Computed properties of Ca6N2BiSb (Fm-3m)

Ca6N2BiSb was built from Ca3NP (Pm-3m) by replacing P by Bi, then replacing 50% of the Bi by Sb in an ordered pattern.

PBE: plane-wave DFT (VASP), gave the structure
HSE06@PBE: hybrid DFT (GPAW), at the PBE geometry
PET-OMAD-S+D3(BJ): machine-learned potential, relaxed for itself

Computing times, on virtual CPUs of a shared server
Method | k-points | One run
PBE (VASP) | 5×5×5 | not given
r2SCAN (VASP) | 5×5×5 | not given
HSE06@PBE (GPAW) | 3×3×3 | 1.9 min on 6 CPUs
PET-OMAD-S+D3(BJ) | n/a | 1.3 s on 1 CPU
One run is the wall time to compute the 10-atom cell from scratch, at fixed geometry with those k-points, plus any analysis of its bands, orbitals and charges, which differs between methods.

Spin-orbit coupling is left out of the properties listed below, though the crystal holds Bi.

The crystal is cubic (Fm-3m). Its primitive cell in JSON:
{"lattice_angstrom": [[4.8946, 0.0, 4.8946], [0.0, 4.8946, 4.8946], [0.0, -4.8946, 4.8946]], "species": ["N", "N", "Sb", "Bi", "Ca", "Ca", "Ca", "Ca", "Ca", "Ca"], "fractional": [[0.5, 0.25, 0.75], [0.5, 0.75, 0.25], [0.0, 0.0, 0.0], [0.0, 0.5, 0.5], [0.5, 0.0, 0.0], [0.5, 0.5, 0.5], [0.5, 0.0, 0.5], [0.5, 0.5, 0.0], [0.0, 0.5, 0.0], [0.0, 0.0, 0.5]]}

Property | PBE | HSE06@PBE | PET-OMAD-S+D3(BJ)
Band gap (eV) | 0.40 | 1.33 | n/a
Formation energy (eV/atom) | −1.063 | n/a | −1.279
Volume per atom (Å³) | 23.45 | n/a | 21.40
Bulk modulus (GPa) | 56 | n/a | 65
Harmonic-mean electron mass (m_e) | 0.154 | n/a | n/a

In PBE the gap is direct in this ordered cell; the valence edge is mainly N p and Bi p; the conduction edge is mainly Ca d.

The measured band gap is 1.1 eV (Chau et al., 2026; on samples of about this composition whose sites are disordered), while HSE06@PBE gives 1.33 eV.

At 0 K, PBE finds no imaginary vibration at the zone centre.